Hexagonal Na2Nb3S6Te from first principles

This crystal was built from Ag2Nb3S6Te (Amm2) by replacing Ag by Na.

How was it computed?
We optimised the atoms and lattice with plane-wave PBEsol in VASP, keeping the symmetry. For comparison we relaxed it with the machine-learned potential PET-OMAD-S.

Computing times, on virtual CPUs of a shared Intel Xeon server
Method | k-points | One run
PBEsol (VASP) | 4×6×6 | 3.8 min on 2 CPUs
PET-OMAD-S | n/a | under 1 s on 1 CPU
One run is the wall time to compute the 12-atom cell from scratch, at fixed geometry with those k-points, plus any analysis of its bands, orbitals and charges, which differs between methods.

The formation energy's elemental references include the S8 molecule. The density of states is a broadened average over interpolated bands, and can be 20% or more from the value at the Fermi level itself.

Where are the atoms?
The crystal is hexagonal (P-62m). Its primitive cell in fractional coordinates:
a, b, c = 8.502, 5.748, 5.748 Å; α, β, γ = 120°, 90°, 90°
S 0.6819 0.6964 0.3631
S 0.3181 0.3631 0.6964
S 0.3181 0.6964 0.3631
S 0.6819 0.3631 0.6964
S 0.3194 0.0297 0.0297
S 0.6806 0.0297 0.0297
Nb 0.5 0.6944 0.0298
Nb 0.5 0.0298 0.6944
Nb 0.5 0.3651 0.3651
Na 0 0.363 0.6964
Na 0 0.6964 0.363
Te 0 0.0297 0.0297

What does the calculation predict?
Property | PBEsol | PET-OMAD-S
Formation energy (eV/atom) | −1.168 | −1.170
Volume per atom (Å³) | 20.27 | 20.36
Bulk modulus (GPa) | n/a | 68
Density of states within 0.4 eV of E_F (states/eV per atom) | 0.34 | n/a

It has no band gap in PBEsol, and the states at the Fermi level are mainly Nb d.

What is known of its stability?
At 0 K, PET-OMAD-S finds no imaginary vibration in a supercell of 48 atoms.